Relaxed structures from a DFT study of interstitial Mo in InSb (F-43m)

They can include metastable forms and reference structures, such as a clean host or a free molecule. Learned potentials proposed many of the starting structures, and made any amorphous part.

A periodic cell (In64MoSb64, charge +2, atomic moments summing to 3.2 μB), relaxed in r2SCAN+rVV10:
129
Lattice="-13.0415 0 13.0415 0 13.0415 13.0415 -13.0415 13.0415 0" pbc="T T T"
In -6.501 6.524 0.024
In -9.817 9.806 0.044
In -0.108 0.194 0.11
In -6.515 3.304 3.235
In -3.261 0.036 3.266
In -9.786 6.524 3.272
In -3.257 6.52 3.264
In -13.036 9.791 3.263
In -6.524 9.771 3.271
In -9.781 13.018 3.264
Sb -4.892 4.901 4.895
Sb -8.157 8.15 4.893
Sb -11.412 11.407 4.894
Sb -14.666 14.687 4.9
In -6.417 0.196 6.418
In -9.79 3.302 6.526
In -3.229 3.309 6.519
In -13.05 6.544 6.514
In -6.521 6.533 6.521
In -16.302 9.791 6.528
In -9.781 9.78 6.524
In -3.273 9.772 6.52
In -13.048 13.037 6.515
In -6.52 13.027 6.521
In -9.787 16.253 6.504
Sb -11.415 8.157 8.148
Sb -8.148 11.405 8.149
Sb -8.153 4.911 8.153
Sb -4.892 8.151 8.156
Sb -14.669 11.407 8.151
Sb -11.412 14.648 8.15
Sb -17.89 14.726 8.193
Sb -14.644 17.955 8.18
In -19.522 9.8 9.747
In -9.78 0.09 9.786
In -13.037 3.3 9.774
In -6.526 3.303 9.789
In -16.291 6.522 9.778
In -9.781 6.543 9.782
In -3.273 6.522 9.785
In -13.04 9.781 9.781
In -6.523 9.78 9.781
In -0.05 9.794 9.809
In -16.301 13.017 9.782
In -9.781 13.022 9.781
In -3.261 13.017 9.781
In -13.059 16.253 9.775
In -6.505 16.254 9.787
In -9.782 19.387 9.779
Sb -11.41 4.91 11.409
Sb -14.67 8.15 11.406
Sb -8.147 8.157 11.416
Sb -17.938 11.405 11.421
Sb -11.413 11.405 11.414
Sb -4.893 11.407 11.412
Sb -14.688 14.649 11.42
Sb -8.149 14.648 11.412
Sb -21.177 14.689 11.429
Sb -17.929 17.942 11.432
Sb -11.443 17.863 11.442
Sb -14.677 21.174 11.427
In -16.33 3.304 13.048
In -9.776 3.303 13.039
In -13.043 6.533 13.042
In -16.293 9.771 13.037
In -9.78 9.781 13.04
In -3.261 9.793 13.037
In -19.555 13.042 13.048
In -13.041 13.028 13.042
In -6.512 13.039 13.047
In -16.304 16.295 13.044
In -13.046 19.541 13.045
In -6.511 6.546 13.051
In -9.774 16.256 13.055
Sb -14.668 4.899 14.671
Sb -17.925 8.163 14.678
Sb -11.406 8.15 14.67
Sb -21.181 11.408 14.668
Sb -14.673 11.404 14.669
Sb -8.147 11.409 14.668
Sb -24.413 14.725 14.715
Sb -17.926 14.666 14.676
Sb -11.419 14.652 14.685
Sb -4.895 14.685 14.669
Sb -21.171 17.942 14.675
Sb -14.676 17.924 14.677
Sb -8.18 17.948 14.652
Sb -17.919 21.211 14.685
Sb -11.425 21.176 14.672
Sb -14.672 24.458 14.675
In -13.046 3.306 16.334
In -9.778 6.52 16.288
In -13.042 9.772 16.288
In -6.524 9.793 16.301
In -16.302 13.025 16.301
In -9.779 13.021 16.297
In -19.559 16.294 16.3
In -13.043 16.294 16.304
In -16.302 19.562 16.302
Sb -14.671 8.162 17.932
Sb -17.934 11.404 17.93
Sb -11.424 11.409 17.929
Sb -21.183 14.649 17.917
Sb -14.676 14.665 17.926
Sb -8.191 14.726 17.892
Sb -17.925 17.922 17.928
Sb -11.432 17.943 17.929
Sb -21.176 21.172 17.925
Sb -14.684 21.209 17.922
Sb -17.934 24.458 17.938
Sb -24.424 17.952 17.959
In -9.75 9.798 19.506
In -13.045 6.539 19.556
In -13.048 13.041 19.553
In -16.299 16.292 19.56
In -19.558 19.539 19.557
Sb -21.12 24.519 21.106
Sb -14.67 11.407 21.178
Sb -17.916 14.649 21.184
Sb -11.425 14.684 21.178
Sb -21.161 17.862 21.161
Sb -14.676 17.942 21.173
Sb -17.932 21.174 21.18
Sb -24.384 21.189 21.256
Mo -22.787 23.069 22.861
Sb -14.713 14.724 24.413
Sb -17.955 17.95 24.426
Sb -21.247 21.163 24.403
Sb -24.543 24.521 24.527

A periodic cell (In64MoSb64, charge +2, atomic moments summing to 3.3 μB), relaxed in r2SCAN+rVV10:
129
Lattice="-13.0415 0 13.0415 0 13.0415 13.0415 -13.0415 13.0415 0" pbc="T T T"
In -0.078 0.131 0.083
In -6.452 6.479 0.053
In -9.789 9.783 0.054
In -6.518 3.287 3.245
In -3.253 0.024 3.254
In -9.791 6.53 3.275
In -3.255 6.52 3.266
In -13.043 9.793 3.271
In -6.536 9.783 3.275
In -9.786 13.032 3.271
Sb -4.895 4.903 4.896
Sb -8.16 8.154 4.897
Sb -11.412 11.41 4.899
Sb -14.669 14.684 4.899
In -6.404 0.143 6.408
In -9.791 3.293 6.536
In -3.243 3.288 6.519
In -13.047 6.541 6.513
In -6.521 6.534 6.522
In -0.032 6.497 6.477
In -16.294 9.787 6.529
In -9.782 9.784 6.531
In -3.279 9.783 6.529
In -13.043 13.042 6.519
In -6.523 13.037 6.524
In -9.782 16.271 6.519
Sb -11.415 8.156 8.149
Sb -8.155 4.913 8.154
Sb -4.895 8.154 8.16
Sb -14.665 11.409 8.152
Sb -8.147 11.408 8.152
Sb -17.909 14.714 8.191
Sb -11.409 14.656 8.154
Sb -14.659 17.947 8.18
In -9.767 0.064 9.766
In -13.039 3.298 9.78
In -6.536 3.293 9.792
In -16.287 6.525 9.773
In -9.782 6.543 9.783
In -3.276 6.525 9.79
In -19.514 9.797 9.766
In -13.033 9.783 9.783
In -6.527 9.783 9.785
In -0.066 9.784 9.787
In -16.29 13.027 9.781
In -9.781 13.024 9.782
In -3.271 13.033 9.786
In -13.044 16.271 9.78
In -6.521 16.271 9.78
In -9.78 19.455 9.78
Sb -11.411 4.913 11.411
Sb -14.667 8.152 11.403
Sb -8.146 8.155 11.416
Sb -17.935 11.42 11.422
Sb -11.411 11.408 11.415
Sb -4.895 11.409 11.414
Sb -21.191 14.688 11.428
Sb -14.678 14.662 11.417
Sb -8.153 14.656 11.41
Sb -17.932 17.936 11.428
Sb -11.434 17.899 11.432
Sb -14.682 21.18 11.434
In -16.313 3.283 13.047
In -9.78 3.297 13.039
In -13.042 6.533 13.044
In -6.512 6.54 13.048
In -16.286 9.78 13.03
In -9.777 9.783 13.036
In -3.267 9.792 13.044
In -13.039 13.037 13.039
In -6.515 13.044 13.043
In -19.56 13.055 13.047
In -16.302 16.295 13.044
In -9.781 16.271 13.041
In -13.051 19.546 13.051
Sb -14.67 4.904 14.673
Sb -17.923 8.182 14.684
Sb -11.403 8.155 14.668
Sb -21.187 11.423 14.673
Sb -14.671 11.412 14.665
Sb -8.147 11.412 14.665
Sb -24.424 14.716 14.701
Sb -17.925 14.667 14.677
Sb -11.417 14.663 14.678
Sb -4.897 14.685 14.67
Sb -21.173 17.938 14.672
Sb -14.676 17.92 14.678
Sb -8.183 17.945 14.662
Sb -17.922 21.198 14.681
Sb -11.435 21.186 14.678
Sb -14.675 24.456 14.677
In -13.045 3.286 16.32
In -9.773 6.523 16.285
In -13.037 9.781 16.282
In -6.523 9.789 16.292
In -16.303 13.027 16.302
In -9.78 13.029 16.289
In -19.561 16.293 16.301
In -13.043 16.295 16.304
In -16.301 19.557 16.303
Sb -14.674 8.181 17.932
Sb -17.938 11.41 17.932
Sb -11.426 11.422 17.928
Sb -21.187 14.661 17.926
Sb -14.677 14.666 17.925
Sb -8.19 14.712 17.911
Sb -24.424 17.941 17.94
Sb -17.924 17.918 17.925
Sb -11.428 17.937 17.931
Sb -21.173 21.18 17.926
Sb -14.682 21.2 17.926
Sb -17.914 24.447 17.916
In -9.767 9.793 19.497
In -13.047 13.054 19.559
In -16.3 16.293 19.561
In -19.55 19.544 19.55
Sb -21.139 24.523 21.121
Sb -14.679 11.425 21.181
Sb -17.927 14.662 21.187
Sb -11.43 14.689 21.19
Sb -21.171 17.9 21.168
Sb -14.674 17.94 21.173
Sb -24.432 21.2 21.22
Sb -17.936 21.183 21.179
Mo -22.786 22.983 22.857
Sb -14.698 14.712 24.425
Sb -17.935 17.934 24.422
Sb -21.207 21.168 24.452
Sb -24.523 24.503 24.506

A periodic cell (In64MoSb64, charge +1, atomic moments summing to 3.9 μB), relaxed in r2SCAN+rVV10:
129
Lattice="-13.0415 0 13.0415 0 13.0415 13.0415 -13.0415 13.0415 0" pbc="T T T"
In -0.089 0.139 0.108
In -6.463 6.481 0.06
In -3.256 0.029 3.267
In -6.514 3.289 3.252
In -9.79 6.537 3.262
In -13.039 9.786 3.267
In -6.534 9.786 3.263
In -9.777 13.028 3.261
Sb -4.886 4.905 4.894
Sb -8.155 8.155 4.892
Sb -11.411 11.412 4.894
Sb -14.663 14.692 4.899
In -6.415 0.138 6.436
In -9.787 3.292 6.526
In -3.235 3.298 6.524
In -13.047 6.535 6.518
In -6.518 6.534 6.521
In -0.022 6.512 6.497
In -16.302 9.786 6.529
In -9.78 9.785 6.526
In -3.266 9.789 6.528
In -13.045 13.042 6.519
In -6.516 13.037 6.522
In -9.779 16.275 6.516
Sb -11.414 8.157 8.149
Sb -8.15 4.91 8.152
Sb -4.888 8.157 8.155
Sb -14.67 11.412 8.152
Sb -8.145 11.41 8.153
Sb -17.895 14.723 8.182
Sb -11.41 14.659 8.151
Sb -14.653 17.95 8.177
In -9.787 0.057 9.776
In -13.04 3.293 9.777
In -6.524 3.293 9.79
In -16.304 6.538 9.774
In -9.78 6.539 9.783
In -3.259 6.537 9.79
In -13.038 9.786 9.783
In -6.517 9.787 9.787
In -0.014 9.802 9.806
In -16.302 13.028 9.786
In -9.779 13.032 9.783
In -3.253 13.032 9.783
In -13.046 16.275 9.783
In -6.514 16.276 9.782
In -9.776 19.471 9.786
Sb -11.411 4.91 11.412
Sb -14.672 8.155 11.407
Sb -8.146 8.159 11.416
Sb -17.95 11.407 11.407
Sb -11.409 11.41 11.416
Sb -4.883 11.414 11.417
Sb -21.188 14.688 11.414
Sb -14.679 14.659 11.418
Sb -8.147 14.66 11.413
Sb -17.924 17.947 11.421
Sb -11.427 17.898 11.429
Sb -14.66 21.192 11.425
In -16.312 3.289 13.05
In -9.773 3.291 13.036
In -13.042 6.535 13.044
In -6.512 6.538 13.048
In -16.301 9.786 13.028
In -9.775 9.787 13.045
In -3.253 9.789 13.042
In -19.569 13.042 13.035
In -13.039 13.038 13.046
In -6.509 13.045 13.047
In -16.307 16.296 13.042
In -9.778 16.277 13.047
In -13.048 19.543 13.047
In -9.809 22.831 13.048
Sb -14.668 4.905 14.676
Sb -17.918 8.173 14.686
Sb -11.406 8.157 14.672
Sb -21.197 11.407 14.656
Sb -14.675 11.409 14.667
Sb -8.142 11.417 14.673
Sb -24.422 14.722 14.708
Sb -17.937 14.664 14.667
Sb -11.411 14.663 14.682
Sb -4.889 14.687 14.673
Sb -21.181 17.945 14.675
Sb -14.678 17.922 14.676
Sb -8.173 17.937 14.672
Sb -17.921 21.204 14.678
Sb -11.427 21.19 14.663
Sb -14.68 24.458 14.69
In -13.039 3.299 16.326
In -16.292 6.53 16.312
In -9.771 6.536 16.299
In -13.034 9.79 16.295
In -6.516 9.791 16.301
In -16.306 13.036 16.297
In -9.776 13.034 16.305
In -19.562 16.296 16.296
In -13.041 16.3 16.304
In -16.301 19.562 16.303
Sb -14.668 8.176 17.934
Sb -17.934 11.409 17.928
Sb -11.414 11.417 17.938
Sb -21.185 14.659 17.925
Sb -14.676 14.669 17.925
Sb -8.17 14.714 17.912
Sb -24.424 17.95 17.948
Sb -17.927 17.921 17.924
Sb -11.421 17.945 17.927
Sb -21.172 21.191 17.935
Sb -14.679 21.201 17.93
Sb -17.916 24.457 17.924
In -9.753 9.801 19.537
In -13.044 13.052 19.558
In -16.299 16.299 19.561
In -19.556 19.543 19.555
Sb -21.125 24.552 21.108
Sb -14.66 11.414 21.188
Sb -17.919 14.661 21.191
Sb -11.424 14.693 21.182
Sb -21.173 17.898 21.175
Sb -14.68 17.946 21.184
Sb -24.431 21.183 21.207
Sb -17.946 21.192 21.181
In -19.563 22.832 22.8
Mo -22.777 22.987 22.874
Sb -14.694 14.714 24.434
Sb -17.933 17.937 24.431
Sb -21.181 21.135 24.468
Sb -24.535 24.556 24.526

A periodic cell (In64MoSb64, charge +3, atomic moments summing to 2.6 μB), relaxed in r2SCAN+rVV10:
129
Lattice="-13.0415 0 13.0415 0 13.0415 13.0415 -13.0415 13.0415 0" pbc="T T T"
In -3.27 3.272 0.006
In -0.101 0.128 0.098
In -6.451 6.48 0.078
In -9.79 9.799 0.111
In -3.257 0.018 3.261
In -6.51 3.268 3.252
In -0.004 3.268 3.271
In -9.78 6.523 3.291
In -3.257 6.494 3.263
In -13.037 9.787 3.285
In -6.52 9.786 3.296
In -9.781 13.032 3.291
Sb -4.895 4.89 4.901
Sb -8.153 8.156 4.902
Sb -11.409 11.407 4.904
Sb -14.665 14.673 4.898
In -6.42 0.125 6.418
In -0.074 6.475 6.439
In -9.781 3.299 6.528
In -3.247 3.27 6.52
In -13.046 6.533 6.519
In -6.519 6.53 6.523
In -16.278 9.788 6.525
In -9.782 9.779 6.536
In -3.297 9.789 6.52
In -13.039 13.04 6.524
In -6.531 13.05 6.53
In -9.787 16.28 6.53
Sb -11.414 8.148 8.149
Sb -8.148 11.409 8.149
Sb -8.152 4.91 8.153
Sb -4.898 8.157 8.155
Sb -14.659 11.407 8.153
Sb -17.915 14.693 8.194
Sb -11.406 14.657 8.156
Sb -14.666 17.944 8.181
In -9.78 0.104 9.778
In -13.036 3.299 9.779
In -6.527 3.297 9.781
In -16.277 6.524 9.784
In -9.78 6.539 9.782
In -3.284 6.529 9.781
In -19.453 9.797 9.775
In -13.029 9.778 9.779
In -6.534 9.779 9.783
In -0.114 9.795 9.78
In -16.272 13.032 9.782
In -9.78 13.02 9.782
In -3.292 13.036 9.78
In -13.033 16.281 9.775
In -6.527 16.282 9.789
In -9.778 19.461 9.784
Sb -11.409 4.91 11.409
Sb -8.146 8.149 11.415
Sb -14.662 8.155 11.408
Sb -17.911 11.437 11.439
Sb -11.413 11.407 11.411
Sb -4.901 11.408 11.408
Sb -21.176 14.694 11.427
Sb -14.672 14.677 11.413
Sb -8.154 14.659 11.407
Sb -17.931 17.937 11.421
Sb -11.431 17.915 11.433
Sb -14.689 21.179 11.434
In -9.781 3.297 13.034
In -13.041 6.529 13.04
In -6.515 6.531 13.043
In -16.269 9.784 13.042
In -9.78 9.78 13.026
In -3.283 9.791 13.039
In -13.032 13.049 13.028
In -6.52 13.041 13.037
In -16.3 16.304 13.037
In -9.773 16.28 13.036
In -19.552 13.063 13.052
In -13.052 19.554 13.054
Sb -14.662 4.891 14.666
Sb -17.914 8.191 14.693
Sb -11.407 8.156 14.661
Sb -21.165 11.437 14.694
Sb -14.669 11.437 14.664
Sb -8.151 11.409 14.655
Sb -24.409 14.693 14.689
Sb -17.927 14.685 14.675
Sb -11.417 14.677 14.668
Sb -4.894 14.67 14.665
Sb -21.177 17.935 14.668
Sb -14.678 17.927 14.675
Sb -8.179 17.938 14.674
Sb -17.925 21.191 14.675
Sb -11.431 21.174 14.694
Sb -14.675 24.432 14.678
In -9.78 6.524 16.27
In -13.043 9.788 16.262
In -6.524 9.789 16.274
In -16.303 13.05 16.297
In -9.78 13.036 16.266
In -19.565 16.302 16.303
In -13.041 16.304 16.298
In -16.301 19.559 16.3
Sb -14.688 8.197 17.914
Sb -17.935 11.438 17.933
Sb -11.442 11.442 17.906
Sb -21.189 14.677 17.932
Sb -14.682 14.688 17.922
Sb -8.194 14.694 17.913
Sb -24.42 17.94 17.932
Sb -17.93 17.929 17.922
Sb -11.427 17.935 17.934
Sb -21.173 21.177 17.908
Sb -14.678 21.191 17.926
Sb -17.925 24.431 17.924
In -9.783 9.796 19.44
In -13.056 13.069 19.547
In -19.551 19.557 19.548
In -16.308 16.307 19.561
Sb -14.693 11.441 21.163
Sb -17.933 14.679 21.187
Sb -11.43 14.695 21.174
Sb -21.17 17.916 21.17
Sb -14.673 17.936 21.178
Sb -24.425 21.221 21.217
Sb -17.913 21.175 21.173
Sb -21.173 24.462 21.167
Mo -22.824 22.925 22.82
Sb -14.691 14.696 24.41
Sb -17.937 17.942 24.429
Sb -21.215 21.222 24.433
Sb -24.473 24.466 24.471

A periodic cell (In64MoSb64, charge +2, atomic moments summing to 3.2 μB), relaxed in r2SCAN+rVV10:
129
Lattice="-13.0415 0 13.0415 0 13.0415 13.0415 -13.0415 13.0415 0" pbc="T T T"
In -6.511 3.254 3.282
In -3.26 6.512 3.261
In -13.053 9.821 3.28
Sb -4.885 4.891 4.898
Sb -8.142 8.141 4.881
Sb -11.385 11.423 4.903
Sb -14.692 14.689 4.871
In -6.523 0.011 6.523
In -9.782 3.266 6.525
In -13.047 6.531 6.517
In -6.522 6.513 6.522
In -9.784 9.747 6.511
In -16.284 9.821 6.511
In -13.091 13.028 6.47
In -6.513 13.031 6.517
In -16.311 16.295 6.529
Sb -4.879 8.139 8.141
Sb -8.118 11.36 8.123
Sb -14.665 17.933 8.142
Sb -8.149 4.89 8.151
Sb -11.41 8.14 8.153
Sb -14.66 11.425 8.179
Sb -11.382 14.618 8.178
Sb -17.936 14.673 8.157
Mo -9.92 16.553 9.65
In -9.783 0.022 9.78
In -13.039 3.265 9.78
In -6.526 3.262 9.782
In -9.782 6.509 9.782
In -13.051 9.748 9.779
In -6.505 9.744 9.786
In -19.569 9.819 9.79
In -9.777 12.89 9.784
In -16.316 13.049 9.784
In -13.081 16.341 9.824
In -16.311 19.543 9.777
Sb -8.227 14.71 11.335
Sb -11.413 4.89 11.413
Sb -14.683 8.142 11.419
Sb -8.152 8.139 11.41
Sb -17.93 11.423 11.429
Sb -11.438 11.361 11.444
Sb -4.92 11.443 11.383
Sb -21.19 14.678 11.414
Sb -14.67 14.661 11.42
Sb -17.939 17.933 11.412
Sb -14.715 21.245 11.37
Sb -11.46 17.991 11.528
In -13.041 0.01 13.039
In -16.282 3.255 13.049
In -9.782 3.262 13.036
In -13.043 6.513 13.04
In -6.521 6.523 13.043
In -22.817 9.819 13.037
In -16.302 9.782 13.045
In -3.295 9.831 13.039
In -13.044 13.033 13.05
In -19.558 13.063 13.048
In -6.538 13.074 13.026
In -16.308 16.313 13.032
In -19.551 6.526 13.052
In -9.777 9.745 13.057
In -9.795 16.309 13.124
In -13.151 19.749 13.143
Sb -8.179 11.442 14.644
Sb -14.666 4.891 14.677
Sb -11.423 8.14 14.682
Sb -17.925 8.153 14.678
Sb -21.176 11.421 14.675
Sb -14.677 11.414 14.676
Sb -24.449 14.673 14.666
Sb -17.925 14.687 14.68
Sb -11.428 14.654 14.693
Sb -4.901 14.687 14.661
Sb -21.194 17.932 14.665
Sb -14.678 17.935 14.67
Sb -8.128 17.94 14.687
Sb -17.943 21.213 14.661
Sb -11.375 21.243 14.71
Sb -14.674 24.464 14.665
In -13.036 3.252 16.29
In -9.787 6.504 16.291
In -19.559 9.78 16.301
In -13.045 9.783 16.302
In -6.524 9.83 16.268
In -22.822 13.047 16.287
In -9.783 13.041 16.324
In -3.278 13.042 16.286
In -16.301 13.05 16.302
In -19.574 16.312 16.297
In -13.038 16.322 16.31
In -9.781 19.549 16.312
In -16.313 19.6 16.296
Sb -14.679 8.154 17.925
Sb -17.927 11.412 17.926
Sb -11.431 11.422 17.934
Sb -21.186 14.658 17.933
Sb -14.68 14.694 17.923
Sb -8.154 14.676 17.938
Sb -24.465 17.933 17.934
Sb -17.94 17.936 17.93
Sb -11.413 17.939 17.94
Sb -21.236 21.245 17.888
Sb -14.673 21.206 17.933
Sb -17.94 24.465 17.931
In -22.782 16.343 19.517
In -19.469 19.748 19.458
In -13.053 6.528 19.55
In -16.302 9.782 19.559
In -9.789 9.82 19.568
In -13.049 13.068 19.556
In -16.295 16.322 19.564
Sb -21.081 17.986 21.145
Sb -14.669 11.419 21.173
Sb -17.91 14.652 21.173
Sb -11.415 14.681 21.189
Sb -14.665 17.938 21.191
Sb -24.467 21.205 21.177
Sb -17.897 21.243 21.231
Sb -21.196 24.471 21.197
In -13.034 9.818 22.816
In -16.28 13.04 22.82
In -19.48 16.306 22.806
In -16.294 19.548 22.823
In -22.827 19.643 22.819
Sb -14.667 14.675 24.449
Sb -17.919 17.939 24.474
Sb -21.181 21.201 24.467
Sb -24.449 24.471 24.45

A periodic cell (In27MoSb27, charge +2, atomic moments summing to 3.3 μB), relaxed in r2SCAN+rVV10:
55
Lattice="9.7811 0 -9.7811 0 9.7811 -9.7811 9.7811 9.7811 0" pbc="T T T"
In 13.036 13.018 -19.517
Sb 17.98 17.804 -18.007
Sb 11.412 11.374 -17.918
Sb 14.677 14.647 -17.916
In 6.737 9.721 -16.395
In 13.044 9.768 -16.282
In 9.81 13.012 -16.293
In 16.291 13.017 -16.284
Sb 11.418 8.138 -14.664
Sb 8.183 11.385 -14.656
Sb 14.661 11.403 -14.665
Sb 11.414 14.645 -14.659
Sb 17.907 14.673 -14.679
Sb 14.641 17.893 -14.688
In 9.758 3.367 -12.968
In 6.552 6.533 -12.994
In 13.039 6.548 -13.007
In 9.8 9.746 -13.019
In 16.301 9.807 -13.032
In 13.041 13.019 -13.037
In 3.142 9.742 -12.812
Sb 8.103 14.62 -11.451
Sb 11.455 4.901 -11.364
Sb 8.166 8.15 -11.378
Sb 14.686 8.167 -11.409
Sb 4.892 11.392 -11.364
Sb 11.409 11.402 -11.412
Sb 17.933 11.414 -11.394
Sb 14.649 14.673 -11.424
Sb 11.32 17.812 -11.357
In 9.773 0.009 -9.771
In 6.571 3.362 -9.787
In 3.287 6.51 -9.753
In 9.777 6.501 -9.764
In 13.008 9.744 -9.801
In 9.726 12.994 -9.823
In 6.527 9.751 -9.745
Sb 14.709 11.364 -8.212
Sb 11.338 14.664 -8.219
Sb 8.18 4.894 -8.09
Sb 4.882 8.141 -8.13
Sb 11.402 8.135 -8.147
Sb 8.137 11.405 -8.137
In 3.234 3.473 -6.545
In 0.024 6.499 -6.479
In 13.004 6.472 -6.549
In 6.542 6.552 -6.512
In 9.756 9.75 -6.54
Mo 13.973 10.73 -5.577
Sb 4.912 4.941 -4.857
Sb 8.143 8.17 -4.869
Sb 11.338 11.383 -4.846
In 6.472 3.193 -3.299
In 9.726 6.463 -3.304
In 6.472 6.463 -0.043

A periodic cell (In27MoSb27, charge +2, atomic moments summing to 3.3 μB), relaxed in r2SCAN+rVV10:
55
Lattice="9.7811 0 -9.7811 0 9.7811 -9.7811 9.7811 9.7811 0" pbc="T T T"
Sb 14.627 14.677 -17.961
Sb 11.398 11.38 -17.92
Sb 17.923 17.927 -17.929
In 13.041 9.792 -16.287
In 9.777 13.018 -16.309
In 16.243 13.123 -16.283
In 13.03 16.275 -16.278
In 19.504 16.288 -16.3
Sb 11.504 8.009 -14.717
Sb 8.154 11.372 -14.679
Sb 14.648 11.418 -14.657
Sb 11.351 14.678 -14.677
Sb 14.642 17.929 -14.678
Sb 17.919 14.67 -14.638
In 9.902 9.692 -13.241
In 13.026 13.127 -13.06
In 16.283 9.81 -13.019
In 6.583 12.967 -12.96
In 19.536 13.023 -13.021
In 16.267 16.328 -13.046
Sb 11.379 4.872 -11.404
Sb 8.169 8.152 -11.37
Sb 14.647 8.182 -11.407
Sb 4.82 11.39 -11.419
Sb 11.414 11.37 -11.418
Sb 17.917 11.409 -11.389
Sb 8.12 14.744 -11.41
Sb 14.677 14.673 -11.386
Sb 11.386 17.93 -11.394
Mo 8.686 10.9 -10.852
In 12.993 3.248 -9.765
In 16.249 6.565 -9.761
In 19.543 9.78 -9.772
In 16.292 13.03 -9.765
In 12.997 16.277 -9.805
In 9.797 6.495 -9.731
In 6.255 9.687 -9.7
In 13.031 9.759 -9.729
In 9.791 13.281 -9.698
Sb 8.14 4.867 -8.14
Sb 11.41 8.127 -8.12
Sb 8.069 11.345 -8.132
Sb 14.666 11.405 -8.139
Sb 4.82 8.009 -8.05
Sb 11.482 14.674 -8.035
In 9.775 9.754 -6.516
In 16.278 9.754 -6.527
In 3.312 3.209 -6.434
In 6.564 6.459 -6.448
Sb 8.114 8.184 -4.876
Sb 11.367 11.405 -4.885
Sb 4.945 4.828 -4.812
In 9.768 6.568 -3.278
In 12.986 9.75 -3.286
In 3.311 6.45 -3.188

A periodic cell (In64MoSb64, charge +1, atomic moments summing to 3.9 μB), relaxed in r2SCAN+rVV10:
129
Lattice="-13.0415 0 13.0415 0 13.0415 13.0415 -13.0415 13.0415 0" pbc="T T T"
In -6.513 3.268 3.253
In -3.243 6.527 3.286
In -9.792 13.032 3.279
In -6.646 9.864 3.398
In -12.973 16.194 3.373
Sb -4.88 4.888 4.886
Sb -8.196 8.112 4.943
Sb -11.421 11.398 4.903
Sb -14.7 14.629 4.934
In -6.518 0.006 6.512
In -9.771 3.258 6.511
In -6.497 6.51 6.535
In -3.253 9.775 6.543
In -6.536 13.041 6.54
In -16.305 16.307 6.542
In -9.789 16.285 6.535
In -13.048 19.566 6.539
In -9.818 9.774 6.565
In -13.044 13.007 6.557
Sb -8.132 4.874 8.146
Sb -11.437 8.111 8.183
Sb -4.883 8.148 8.164
Sb -14.7 11.384 8.174
Sb -8.155 11.4 8.165
Sb -17.938 14.67 8.155
Sb -11.421 14.662 8.166
Sb -14.671 17.933 8.164
In -6.604 16.229 9.718
In -9.78 -0.002 9.78
In -9.747 6.511 9.778
In -13.051 9.771 9.801
In -6.51 9.78 9.79
In -0.004 9.783 9.786
In -16.308 13.045 9.788
In -9.801 13.017 9.789
In -19.558 16.293 9.794
In -13.047 16.299 9.792
In -16.3 19.558 9.794
In -9.796 19.57 9.787
Sb -11.377 4.866 11.392
Sb -8.136 8.148 11.416
Sb -17.944 11.405 11.401
Sb -11.421 11.393 11.443
Sb -4.88 11.415 11.411
Sb -8.176 14.647 11.432
Sb -21.187 14.656 11.417
Sb -14.675 14.667 11.418
Sb -17.929 17.926 11.417
Sb -11.418 17.936 11.411
Sb -14.671 21.194 11.412
Sb -14.701 8.092 11.452
In -16.288 3.294 13.026
In -19.577 6.558 13.046
In -9.746 9.789 13.047
In -3.258 9.78 13.038
In -19.557 13.033 13.05
In -0.017 13.045 13.033
In -13.038 13.052 13.048
In -6.494 13.052 13.042
In -16.303 16.296 13.044
In -9.783 16.317 13.041
In -19.552 19.556 13.044
In -13.05 19.56 13.039
In -9.804 22.823 13.039
In -12.941 6.503 13.055
In -16.321 9.823 13.068
In -22.803 16.288 13.052
Mo -16.446 6.409 13.22
Sb -14.551 4.852 14.731
Sb -11.377 8.171 14.689
Sb -21.214 11.414 14.663
Sb -14.653 11.41 14.683
Sb -8.129 11.432 14.672
Sb -24.447 14.654 14.662
Sb -17.93 14.665 14.671
Sb -11.401 14.68 14.671
Sb -4.872 14.706 14.656
Sb -21.18 17.925 14.673
Sb -14.673 17.927 14.667
Sb -8.136 17.941 14.665
Sb -17.927 21.194 14.666
Sb -11.422 21.19 14.667
Sb -14.673 24.454 14.664
Sb -17.999 8.259 14.763
In -13.024 9.785 16.311
In -6.516 9.78 16.291
In -16.305 13.036 16.297
In -9.771 13.049 16.295
In -3.267 13.044 16.276
In -19.561 16.287 16.302
In -13.044 16.297 16.291
In -22.805 19.548 16.303
In -16.302 19.559 16.289
In -9.79 19.555 16.281
In -13.047 22.824 16.293
Sb -14.658 8.164 17.937
Sb -11.399 11.423 17.931
Sb -21.197 14.668 17.939
Sb -14.668 14.66 17.921
Sb -8.14 14.679 17.921
Sb -17.931 17.928 17.918
Sb -11.401 17.919 17.914
Sb -21.193 21.199 17.924
Sb -14.674 21.19 17.916
Sb -17.938 24.467 17.911
Sb -17.915 11.424 17.965
Sb -24.443 17.947 17.955
In -16.302 16.293 19.535
In -19.564 19.557 19.536
In -13.032 19.558 19.528
In -16.304 22.832 19.527
In -9.78 9.783 19.558
In -13.037 13.041 19.559
Sb -14.664 11.42 21.196
Sb -17.914 14.667 21.186
Sb -11.4 14.669 21.183
Sb -14.647 17.913 21.157
Sb -21.209 17.956 21.179
Sb -24.454 21.206 21.193
Sb -17.949 21.217 21.157
Sb -21.194 24.463 21.18
In -16.305 19.557 22.722
In -16.292 13.044 22.832
In -13.026 16.299 22.806
In -19.573 22.828 22.806
Sb -17.983 17.923 24.348
Sb -14.667 14.698 24.446
Sb -21.198 21.211 24.445
Sb -24.461 24.464 24.448
